Crystal record: Ni2CuGa (I4/mmm)

Ni2CuGa was modelled from Ni2CuGe (I4/mmm) by replacing Ge by Ga.

How was it computed?
Structure relaxed by r2SCAN in our DFT code. Also run on that structure: RPA@r2SCAN (VASP). Relaxed separately: the hybrid HSE06 (our DFT code) and PBEsol (our DFT code).

Computing times, on virtual CPUs of a shared AMD EPYC server
Method | k-points | One run
r2SCAN (our DFT code) | 13×13×13 | 37 s on 1 CPU
PBEsol (our DFT code) | 13×13×13 | 31 s on 1 CPU
MS2 (VASP) | 13×13×13 | not given
HSE06 (our DFT code) | 11×11×11 | 26 s on 8 CPUs
RPA@r2SCAN (VASP) | n/a | not given
One run is the wall time to compute the 4-atom cell from scratch, at fixed geometry with those k-points, plus any analysis of its bands, orbitals and charges, which differs between methods. The RPA's time for a cell covers about twenty starts of its program, on the primitive cell and several k-meshes, which count as one run.

The properties listed below are for a state with no moment on Ni. The RPA's numerical error is about 5 meV per atom in a crystal with a clear gap and 15 in one without, or at times three times that, so it doesn't resolve smaller differences. Its formation energies count from magnetic elements whose own energies can be 0.1 to 0.2 eV per atom off. The Fermi velocity is from interpolated bands, which at times puts it 10 to 20% too low. HSE06 tends to make a metal's bands too wide and its moments too large, so a GGA is often nearer to measurement. The density of states is a broadened average over interpolated bands, and can be 20% or more from the value at the Fermi level itself.

What does the calculation predict?
Property | r2SCAN | HSE06 | PBEsol | RPA@r2SCAN
Formation energy (eV/atom) | −0.261 | −0.281 | −0.302 | −0.282
Volume per atom (Å³) | 11.32 | 11.46 | 11.23 | n/a
Bulk modulus (GPa) | n/a | n/a | 193 | n/a
Density of states at E_F (states/eV per atom) | 0.32 | 0.22 | 0.34 | n/a
Shear modulus (GPa) | n/a | n/a | 76 | n/a
Debye temperature from elasticity (K) | n/a | n/a | 428 | n/a
Highest phonon at Γ (cm⁻¹) | 275 | 266 | 277 | n/a
Mean Fermi velocity (10⁵ m/s) | 7.0 | 10.2 | 6.7 | n/a

It has no band gap in r2SCAN. It has none in HSE06 either.

What is known of its stability?
At 0 K, r2SCAN finds no imaginary vibration at the zone centre.

Where are the atoms?
The crystal is tetragonal (I4/mmm). Its primitive cell in extended XYZ format, in Å:
4
Lattice="-1.8644 1.8644 3.2552 1.8644 -1.8644 3.2552 1.8644 1.8644 -3.2552" pbc="T T T"
Ni 0 1.864 1.628
Ni 1.864 0 1.628
Cu 0 0 0
Ga 0 0 3.255